Relaxed structures: Ta2NbP3

The outermost plane of Ta on both faces of a (10-10) film of Ta2NbP3 was replaced by Zr, Mo or W. The film has 12 atoms in its cell. They relaxed, at the in-plane lattice that an earlier step gave it.

A (10-10) film of Ta2NbP3, about 10 Å thick ({11-20} on the underlying hexagonal axes), relaxed in PBEsol (GPAW):
12
Lattice="5.6934 0 0 0 3.3216 0 0 0 21.2184" pbc="T T F"
P 1.877 1.661 6.452
Ta 0.109 0 6.73
Nb 2.807 0 8.121
P 4.697 1.661 8.169
Ta 0.001 0 9.798
P 1.896 1.661 9.789
Ta 2.847 0 11.42
P 4.743 1.661 11.429
P 1.85 1.661 13.049
Nb 5.653 0 13.098
Ta 2.956 0 14.489
P 4.724 1.661 14.766

A (10-10) film of Ta2NbP3, about 10 Å thick ({11-20} on the underlying hexagonal axes), with Zr for the outermost Ta, relaxed in PBEsol (GPAW):
12
Lattice="5.6934 0 0 0 3.3216 0 0 0 21.3154" pbc="T T F"
P 1.978 1.661 6.443
Zr 0.044 0 6.565
Nb 2.796 0 8.159
P 4.712 1.661 8.215
P 1.875 1.661 9.823
Ta 5.675 0 9.852
Ta 2.828 0 11.463
P 4.722 1.661 11.493
P 1.866 1.661 13.1
Nb 5.643 0 13.156
Zr 2.891 0 14.751
P 4.824 1.661 14.873

A (10-10) film of Ta2NbP3, about 10 Å thick ({11-20} on the underlying hexagonal axes), with Mo for the outermost Ta, relaxed in PBEsol (GPAW):
12
Lattice="5.6934 0 0 0 3.3216 0 0 0 21.3154" pbc="T T F"
P 1.75 1.661 6.571
Mo 0.079 0 6.825
Nb 2.841 0 8.134
P 4.734 1.661 8.23
Ta 0.037 0 9.842
P 1.945 1.661 9.821
Ta 2.884 0 11.473
P 4.792 1.661 11.495
P 1.888 1.661 13.085
Nb 5.688 0 13.181
Mo 2.925 0 14.49
P 4.597 1.661 14.744

A (10-10) film of Ta2NbP3, about 10 Å thick ({11-20} on the underlying hexagonal axes), with W for the outermost Ta, relaxed in PBEsol (GPAW):
12
Lattice="5.6934 0 0 0 3.3216 0 0 0 21.3154" pbc="T T F"
P 1.788 1.661 6.504
W 0.114 0 6.874
Nb 2.819 0 8.126
P 4.709 1.661 8.234
Ta 0.025 0 9.843
P 1.933 1.661 9.821
Ta 2.872 0 11.472
P 4.78 1.661 11.495
P 1.862 1.661 13.081
Nb 5.665 0 13.189
W 2.96 0 14.442
P 4.634 1.661 14.811
